Relaxed structures: MnZnAsCl

In MnZnAsCl, every Mn atom was replaced by Fe, Co or Cu. Each began in the structure of MnZnAsCl, and the atoms and the lattice relaxed within its symmetry.

FeZnAsCl (Cm), held on the lattice of MnZnAsCl, spin-polarized, relaxed in PBE+D3(BJ) (VASP):
{"group": "Cm", "cell": {"a": 7.092, "b": 4.15, "c": 6.351, "beta": 90.35}, "sites": [["As", "2a", 0.1609, 0.5, 0.6087], ["Cl", "2a", 0.0037, 0, 0.1025], ["Fe", "2a", 0.1721, 0.5, 0.9839], ["Zn", "2a", 0.4966, 0.5, 0.5549]]}
